Relaxed structures: YBi2O4Cl

In YBi2O4Cl, every Y atom was replaced by La, Dy, Yb or Lu. Each began in the structure of YBi2O4Cl, and the atoms and the lattice relaxed within its symmetry.

LaBi2O4Cl (P4/mmm), relaxed in PBE (VASP):
{"group": "P4/mmm", "cell": {"a": 3.988, "c": 9.252}, "sites": [["Bi", "2h", 0.5, 0.5, 0.2812], ["Cl", "1b", 0, 0, 0.5], ["La", "1a", 0, 0, 0], ["O", "4i", 0, 0.5, 0.1639]]}

DyBi2O4Cl (P4/mmm), spin-polarized, relaxed in PBE (VASP):
{"group": "P4/mmm", "cell": {"a": 3.903, "c": 9.1}, "sites": [["Bi", "2h", 0.5, 0.5, 0.2771], ["Cl", "1b", 0, 0, 0.5], ["Dy", "1a", 0, 0, 0], ["O", "4i", 0, 0.5, 0.1536]]}

YbBi2O4Cl (P4/mmm), relaxed in PBE (VASP):
{"group": "P4/mmm", "cell": {"a": 3.899, "c": 9.076}, "sites": [["Bi", "2h", 0.5, 0.5, 0.2689], ["Cl", "1b", 0, 0, 0.5], ["O", "4i", 0, 0.5, 0.1538], ["Yb", "1a", 0, 0, 0]]}

LuBi2O4Cl (P4/mmm), relaxed in PBE (VASP):
{"group": "P4/mmm", "cell": {"a": 3.873, "c": 9.062}, "sites": [["Bi", "2h", 0.5, 0.5, 0.2755], ["Cl", "1b", 0, 0, 0.5], ["Lu", "1a", 0, 0, 0], ["O", "4i", 0, 0.5, 0.15]]}

LaBi2O4Cl (P4/mmm), held on the lattice of YBi2O4Cl, relaxed in PBE (VASP):
{"group": "P4/mmm", "cell": {"a": 3.896, "c": 9.086}, "sites": [["Bi", "2h", 0.5, 0.5, 0.29], ["Cl", "1b", 0, 0, 0.5], ["La", "1a", 0, 0, 0], ["O", "4i", 0, 0.5, 0.168]]}
